Relaxed structures: Cd2V2O7

In Cd2V2O7, a fraction x of the Cd atoms was replaced by Ca. Every composition used one cell of 11 atoms with 2 of these sites, and the atoms and the lattice relaxed.

CaCdV2O7 (C2), relaxed in PBEsol (VASP):
{"group": "C2", "cell": {"a": 7.083, "b": 9.139, "c": 4.989, "beta": 102.44}, "sites": [["Ca", "2a", 0, 0.3042, 0], ["Cd", "2a", 0, 0.6918, 0], ["O", "2b", 0, 0.0129, 0.5], ["O", "4c", 0.1078, 0.4979, 0.289], ["O", "4c", 0.233, 0.8452, 0.2227], ["O", "4c", 0.2459, 0.152, 0.2194], ["V", "4c", 0.2267, 0.0005, 0.4088]]}
